Monoclinic Fe3Ir3AsP2 from first principles

Fe3Ir3AsP2 was modelled from Fe3Co3AsP2 (Pm; itself made from Fe2P by substitution) by replacing Co by Ir.

Method
Structure relaxed by PBE in the program VASP. Also run on that structure: LDA (Quantum ESPRESSO). Relaxed separately: the machine-learned potential MACE-MPA-0.

Computing times, on virtual CPUs of a shared server
Method | k-points | One run
PBE (VASP) | 7×9×6 | not given
LDA (Quantum ESPRESSO) | 7×9×6 | 4.3 min on 16 CPUs
MACE-MPA-0 | n/a | under 1 s on 1 CPU
One run is the wall time to compute the 9-atom cell from scratch, at fixed geometry with those k-points, plus any analysis of its bands, orbitals and charges, which differs between methods.

The formation energy's elemental references include orthorhombic P. Bulk Fe3Ir3AsP2 was computed with parallel spins. At its relaxed geometry under PBE, one antiparallel start ends about 55 meV per magnetic atom higher, and no other order was tried.

Structure
{"space_group": "Pm (No. 6)", "abc_angstrom": [6.05, 3.685, 6.092], "angles": [90, 118.05, 90], "sites": [["P", "1a", 0.6717, 0, 0.3224], ["P", "1b", 0.9967, 0.5, 0.0096], ["Fe", "1b", 0.9576, 0.5, 0.3669], ["Fe", "1b", 0.3982, 0.5, 0.0016], ["Fe", "1a", 0.7485, 0, 0.013], ["Ir", "1b", 0.6126, 0.5, 0.6196], ["Ir", "1a", 0.9923, 0, 0.7289], ["Ir", "1a", 0.2648, 0, 0.2547], ["As", "1a", 0.3577, 0, 0.6833]]}

Stability
At 0 K, MACE-MPA-0 finds a vibration that is very soft or unstable.

Properties
Formation energy (eV/atom): PBE gives −0.220, MACE-MPA-0 gives −0.242
Spin moment per atom (μB): PBE gives 0.68, LDA gives 0.68
Volume per atom (Å³): PBE gives 13.32, MACE-MPA-0 gives 13.28
Bulk modulus (GPa): MACE-MPA-0 gives 204

It has no band gap in PBE, and the states at the Fermi level are mainly Fe d and Ir d.